Trigonal Ti2Ta2C3 from first principles

The starting structure is that of Ta4C3 (R3m), with half of the Ta replaced by Ti in one ordered arrangement.

VASP relaxed the cell in PBEsol, with PBE PAW potentials (C, Ti_sv, Ta_pv), a 520 eV cutoff, Gaussian smearing of 0.1 eV. A copy was also relaxed with the machine-learned potential MACE-MPA-0.

Computing times, on virtual CPUs of a shared server
Method | k-points | One run
PBEsol (VASP) | 13×13×13 | 3.4 min on 4 CPUs
MACE-MPA-0 | n/a | under 1 s on 1 CPU
One run is the wall time to compute the 7-atom cell from scratch, at fixed geometry with those k-points, plus any analysis of its bands, orbitals and charges, which differs between methods.

The density of states is a broadened average over interpolated bands, and can be 20% or more from the value at the Fermi level itself. The formation energy's elemental references include diamond-cubic C. A review of the runs doubts the density of states, as the average over energy may be far from the value at the Fermi level itself, and can even change the other way.

The crystal is trigonal (R3m). Its primitive cell in extended XYZ format, in Å:
7
Lattice="3.085 0 0 -1.5425 2.6717 0 -1.5425 0.8906 10.0182" pbc="T T T"
C 0 1.781 4.869
C -1.542 2.672 0.174
C 1.542 0.891 7.492
Ti 0 1.781 1.236
Ti 1.542 0.891 3.751
Ta 0 1.781 8.82
Ta -1.542 2.672 6.168

At 0 K, MACE-MPA-0 finds no imaginary vibration in a supercell of 28 atoms.

Method | Formation energy (eV/atom) | Bulk modulus (GPa) | Density of states within 0.4 eV of E_F (states/eV per atom)
PBEsol | −0.711 | n/a | 0.59
MACE-MPA-0 | −0.687 | 201 | n/a